Relaxed structures: Ga6AsN5

In Ga6AsN5, one Ga atom in 18 (site 2 of 3) was replaced by Si, Ge or Pb. All runs used one cell of 36 atoms, in which the atoms and the lattice relaxed.

Si substituting for Ga (site 2 of 3) in Ga6AsN5 (P31m), 1 in 18, relaxed in PBE (VASP):
{"group": "R3", "cell": {"a": 10.119, "c": 16.215}, "sites": [["As", "9b", 0.0009, 0.6673, 0.0704], ["Ga", "3a", 0, 0, 0.6134], ["Ga", "3a", 0, 0, 0.9471], ["Ga", "9b", 0.0041, 0.3344, 0.9477], ["Ga", "9b", 0.0049, 0.6678, 0.5874], ["Ga", "9b", 0.0744, 0.2042, 0.4472], ["Ga", "9b", 0.075, 0.2019, 0.1175], ["Ga", "9b", 0.0759, 0.2042, 0.7821], ["N", "3a", 0, 0, 0.0699], ["N", "3a", 0, 0, 0.3924], ["N", "3a", 0, 0, 0.7366], ["N", "9b", 0.0002, 0.3313, 0.0712], ["N", "9b", 0.0824, 0.1934, 0.2411], ["N", "9b", 0.0907, 0.2136, 0.569], ["N", "9b", 0.096, 0.2137, 0.9035], ["Si", "3a", 0, 0, 0.2794]]}

Ge substituting for Ga (site 2 of 3) in Ga6AsN5 (P31m), 1 in 18, relaxed in PBE (VASP):
{"group": "R3", "cell": {"a": 10.132, "c": 16.349}, "sites": [["As", "9b", 0.0004, 0.6667, 0.7359], ["Ga", "3a", 0, 0, 0.2806], ["Ga", "3a", 0, 0, 0.6137], ["Ga", "9b", 0.0003, 0.3317, 0.6144], ["Ga", "9b", 0.0036, 0.668, 0.2548], ["Ga", "9b", 0.0764, 0.2062, 0.1155], ["Ga", "9b", 0.0765, 0.2042, 0.7821], ["Ga", "9b", 0.0768, 0.2046, 0.4492], ["Ge", "3a", 0, 0, 0.9465], ["N", "3a", 0, 0, 0.0667], ["N", "3a", 0, 0, 0.4036], ["N", "3a", 0, 0, 0.7368], ["N", "9b", 0.0011, 0.3341, 0.404], ["N", "9b", 0.0934, 0.2086, 0.905], ["N", "9b", 0.0953, 0.2148, 0.2363], ["N", "9b", 0.0972, 0.2147, 0.5702]]}

Pb substituting for Ga (site 2 of 3) in Ga6AsN5 (P31m), 1 in 18, spin-polarized, relaxed in PBE (VASP):
{"group": "R3", "cell": {"a": 10.162, "c": 16.623}, "sites": [["As", "9b", 0.0011, 0.6638, 0.7337], ["Ga", "3a", 0, 0, 0.2814], ["Ga", "3a", 0, 0, 0.613], ["Ga", "9b", 0.0009, 0.3375, 0.9475], ["Ga", "9b", 0.002, 0.6641, 0.9224], ["Ga", "9b", 0.0778, 0.2095, 0.1211], ["Ga", "9b", 0.079, 0.206, 0.4485], ["Ga", "9b", 0.0804, 0.2095, 0.7779], ["N", "3a", 0, 0, 0.0914], ["N", "3a", 0, 0, 0.404], ["N", "3a", 0, 0, 0.7367], ["N", "9b", 0.0021, 0.3342, 0.0692], ["N", "9b", 0.0894, 0.5353, 0.5621], ["N", "9b", 0.1, 0.2168, 0.5693], ["N", "9b", 0.1015, 0.2186, 0.2394], ["Pb", "3a", 0, 0, 0.9502]]}
